Relaxed structures: CdMg2O3

The amount of Cu in CdMg2O3 was varied, by putting it in place of one Mg atom in cells of 30 and 12 atoms. In each cell the atoms and the lattice relaxed.

Cu substituting for Mg in CdMg2O3 (I-4m2), 10% Cu, spin-polarized, relaxed in PBE (VASP):
30
Lattice="3.4113 -6.8163 0 6.8217 3.4077 0 1.7052 5.112 7.0372" pbc="T T T"
Cd 5.116 1.704 0.018
O 3.421 -1.698 1.413
O 6.822 -1.704 1.421
O 10.223 -1.711 1.413
O 3.406 1.714 1.425
O 6.827 1.693 1.425
Mg 3.411 -3.408 2.449
Mg 6.816 -3.407 2.481
Mg 3.414 0.011 2.467
Mg 6.827 -0.002 2.481
Mg 6.819 3.397 2.467
O 5.105 -3.406 3.519
O 8.539 -0.002 3.519
O 8.527 3.408 3.504
O 5.117 -0.056 3.553
O 5.116 3.464 3.553
Cu 5.116 1.704 4.493
Mg 5.115 -1.735 4.622
Mg 8.548 1.707 4.557
Mg 5.117 5.142 4.622
Mg 8.507 5.108 4.557
O 3.385 1.706 5.57
O 6.848 1.702 5.57
O 10.226 1.698 5.634
O 3.411 5.112 5.647
O 6.829 5.117 5.634
Cd 6.809 0.024 7.03
Cd 3.423 3.384 7.03
Cd 6.824 3.389 7.018
Cd 10.23 3.426 7.018

Cu substituting for Mg in CdMg2O3 (I-4m2), 25% Cu, spin-polarized, relaxed in PBE (VASP):
12
Lattice="-3.507 3.4792 0 3.5081 3.4803 0 -1.754 -1.7402 -6.646" pbc="T T T"
O -1.761 0.002 -5.288
O -1.745 3.477 -5.288
Mg -1.753 1.74 -4.271
Mg 1.754 1.74 -4.274
O 0 1.768 -3.298
O 0.001 5.192 -3.298
Cu 0 0 -2.376
Mg 0.001 3.48 -2.318
O -1.74 3.484 -1.394
O 1.741 3.476 -1.394
Cd -1.753 1.74 -0.022
Cd 1.754 1.74 -0.007
